NbW4Cr5 (P4/mmm)

This crystal was built from NbW4Mo5 (P4/mmm) by replacing Mo by Cr.

The DFT code relaxed the cell in r2SCAN, with the DFT code's soft PAW datasets, plane waves to 500 eV, Gaussian smearing of 0.1 eV. A copy was also relaxed with the hybrid HSE06, PBEsol and the machine-learned potential PET-OMat-S.

Computing times, on virtual CPUs of a shared AMD EPYC server
Method | k-points | One run
r2SCAN | 10×10×2 | 63 s on 1 CPU
PBEsol | 10×10×2 | 43 s on 1 CPU
r2SCAN+rVV10 | 10×10×2 | 39 s on 1 CPU
HSE06 | 10×10×2 | 56 s on 6 CPUs
PET-OMat-S | n/a | under 1 s on 1 CPU
One run is the wall time to compute the 10-atom cell from scratch, at fixed geometry with those k-points, plus any analysis of its bands, orbitals and charges, which differs between methods.

The properties listed below are for a state with no moment on Cr. HSE06 tends to make a metal's bands too wide and its moments too large, so a GGA is often nearer to measurement. The density of states is a broadened average over interpolated bands, and can be 20% or more from the value at the Fermi level itself.

Tetragonal, P4/mmm (No. 123), with a = 3.022 Å, c = 15.153 Å
Nb 1a (0, 0, 0)
Cr 1d (1/2, 1/2, 1/2), 2h (1/2, 1/2, 0.1049), 2h (1/2, 1/2, 0.3023)
W 2g (0, 0, 0.2019), 2g (0, 0, 0.4007)

Property | r2SCAN | HSE06 | PBEsol | PET-OMat-S
Formation energy (eV/atom) | 0.144 | 0.474 | 0.028 | 0.025
Volume per atom (Å³) | 13.84 | 13.70 | 13.60 | 14.08
Bulk modulus (GPa) | 279 | n/a | 284 | 253
Density of states at E_F (states/eV per atom) | 0.60 | 0.48 | 0.67 | n/a
Shear modulus (GPa) | 126 | n/a | 124 | 112
Debye temperature from elasticity (K) | 430 | n/a | 426 | 406
Highest phonon at Γ (cm⁻¹) | n/a | n/a | 332 | 318

It has no band gap in r2SCAN, and the states at the Fermi level are mainly Cr d. It has none in HSE06 either.

At 0 K, PBEsol finds no imaginary vibration at the zone centre. In r2SCAN it is unstable against its elements.